La8Bi2Sb3AsTe2 (P-1)

La8Bi2Sb3AsTe2 was derived from La4BiAs2Te (P2/m) by rearranging the As and Bi atoms into a pattern of space group P-1, then replacing 75% of the As by Sb in an ordered pattern.

How was it computed?
The geometry is from r2SCAN (VASP, 450 eV cutoff) under symmetry constraints. Values from PBEsol (VASP) and the machine-learned potential PET-OMat-S follow a separate relaxation.

Computing times, on virtual CPUs of a shared Intel Xeon server
Method | k-points | One run
r2SCAN (VASP) | 4×4×4 | 42 min on 16 CPUs
PBEsol (VASP) | 4×4×4 | 5.1 min on 16 CPUs
PET-OMat-S | n/a | under 1 s on 1 CPU
One run is the wall time to compute the 16-atom cell from scratch, at fixed geometry with those k-points, plus any analysis of its bands, orbitals and charges, which differs between methods.

The density of states is a broadened average over interpolated bands, and can be 20% or more from the value at the Fermi level itself.

Where are the atoms?
The crystal is triclinic (P-1). Its primitive cell in fractional coordinates:
a, b, c = 9.216, 9.22, 9.229 Å; α, β, γ = 119.97°, 119.99°, 60.02°
As 0.5 0 0.5
Bi 0 0.5 0.5
Bi 0.5 0.5 0
Sb 0 0 0.5
Sb 0.5 0.5 0.5
Sb 0 0 0
Te 0 0.5 0
Te 0.5 0 0
La 0.2565 0.2404 0.7378
La 0.7423 0.758 0.7399
La 0.7435 0.7597 0.2622
La 0.2577 0.242 0.2601
La 0.2565 0.7594 0.2596
La 0.7524 0.2493 0.2524
La 0.2476 0.7507 0.7476
La 0.7435 0.2406 0.7404

What does the calculation predict?
Property | r2SCAN | PBEsol | PET-OMat-S
Formation energy (eV/atom) | −1.630 | −1.354 | −1.356
Volume per atom (Å³) | 34.67 | 33.11 | 34.62
Bulk modulus (GPa) | n/a | n/a | 52
Density of states within 0.4 eV of E_F (states/eV per atom) | 0.34 | 0.35 | n/a

It has no band gap in r2SCAN, and the states at the Fermi level are mainly La d and La f.

What is known of its stability?
At 0 K, PET-OMat-S finds no imaginary vibration at the zone centre.